Relaxed structures: Y2Rh3Ge

In Y2Rh3Ge, one Ge atom in 4 was replaced by Si or Ga. All runs used one cell of 24 atoms, in which the atoms and the lattice relaxed.

Y2Rh3Ge (R-3m), relaxed in HISS:
{"group": "R-3m", "cell": {"a": 5.593, "c": 11.594}, "sites": [["Ge", "3a", 0, 0, 0], ["Rh", "9d", 0, 0.5, 0.5], ["Y", "6c", 0, 0, 0.3683]]}

Si substituting for Ge in Y2Rh3Ge (R-3m), 1 in 4, relaxed in r2SCAN:
{"group": "R-3m", "cell": {"a": 11.133, "c": 11.768}, "sites": [["Ge", "9e", 0, 0.5, 0], ["Rh", "18g", 0, 0.25, 0.5], ["Rh", "18h", 0.0829, 0.1658, 0.162], ["Si", "3a", 0, 0, 0], ["Y", "6c", 0, 0, 0.369], ["Y", "18h", 0.0003, 0.5002, 0.629]]}

Si substituting for Ge in Y2Rh3Ge (R-3m), 1 in 4, relaxed in PBEsol:
{"group": "R-3m", "cell": {"a": 11.023, "c": 11.735}, "sites": [["Ge", "9e", 0, 0.5, 0], ["Rh", "18g", 0, 0.25, 0.5], ["Rh", "18h", 0.083, 0.1659, 0.1623], ["Si", "3a", 0, 0, 0], ["Y", "6c", 0, 0, 0.3701], ["Y", "18h", 0.0003, 0.5001, 0.6281]]}

Si substituting for Ge in Y2Rh3Ge (R-3m), 1 in 4, relaxed in HSE06:
{"group": "R-3m", "cell": {"a": 11.169, "c": 11.622}, "sites": [["Ge", "9e", 0, 0.5, 0], ["Rh", "18g", 0, 0.2501, 0.5], ["Rh", "18h", 0.0828, 0.1656, 0.1619], ["Si", "3a", 0, 0, 0], ["Y", "6c", 0, 0, 0.3674], ["Y", "18h", 0.0002, 0.5001, 0.6306]]}

Si substituting for Ge in Y2Rh3Ge (R-3m), 1 in 4, relaxed in HISS:
{"group": "R-3m", "cell": {"a": 11.177, "c": 11.542}, "sites": [["Ge", "9e", 0, 0.5, 0], ["Rh", "18g", 0, 0.2501, 0.5], ["Rh", "18h", 0.0828, 0.1656, 0.1618], ["Si", "3a", 0, 0, 0], ["Y", "6c", 0, 0, 0.3669], ["Y", "18h", 0.0001, 0.5, 0.6312]]}

Ga substituting for Ge in Y2Rh3Ge (R-3m), 1 in 4, relaxed in r2SCAN:
{"group": "R-3m", "cell": {"a": 11.15, "c": 11.82}, "sites": [["Ga", "3a", 0, 0, 0], ["Ge", "9e", 0, 0.5, 0], ["Rh", "18g", 0, 0.2504, 0.5], ["Rh", "18h", 0.083, 0.1661, 0.1683], ["Y", "6c", 0, 0, 0.3708], ["Y", "18h", 0.0005, 0.5002, 0.6299]]}

Ga substituting for Ge in Y2Rh3Ge (R-3m), 1 in 4, relaxed in PBEsol:
{"group": "R-3m", "cell": {"a": 11.035, "c": 11.792}, "sites": [["Ga", "3a", 0, 0, 0], ["Ge", "9e", 0, 0.5, 0], ["Rh", "18g", 0, 0.2504, 0.5], ["Rh", "18h", 0.083, 0.166, 0.1684], ["Y", "6c", 0, 0, 0.3719], ["Y", "18h", 0.0004, 0.5002, 0.6289]]}

Ga substituting for Ge in Y2Rh3Ge (R-3m), 1 in 4, relaxed in HSE06:
{"group": "R-3m", "cell": {"a": 11.193, "c": 11.671}, "sites": [["Ga", "3a", 0, 0, 0], ["Ge", "9e", 0, 0.5, 0], ["Rh", "18g", 0, 0.2504, 0.5], ["Rh", "18h", 0.0831, 0.1662, 0.1685], ["Y", "6c", 0, 0, 0.3693], ["Y", "18h", 0.0003, 0.5001, 0.6315]]}

Ga substituting for Ge in Y2Rh3Ge (R-3m), 1 in 4, relaxed in HISS:
{"group": "R-3m", "cell": {"a": 11.206, "c": 11.579}, "sites": [["Ga", "3a", 0, 0, 0], ["Ge", "9e", 0, 0.5, 0], ["Rh", "18g", 0, 0.2504, 0.5], ["Rh", "18h", 0.0832, 0.1664, 0.1684], ["Y", "6c", 0, 0, 0.3685], ["Y", "18h", 0.0003, 0.5001, 0.6322]]}
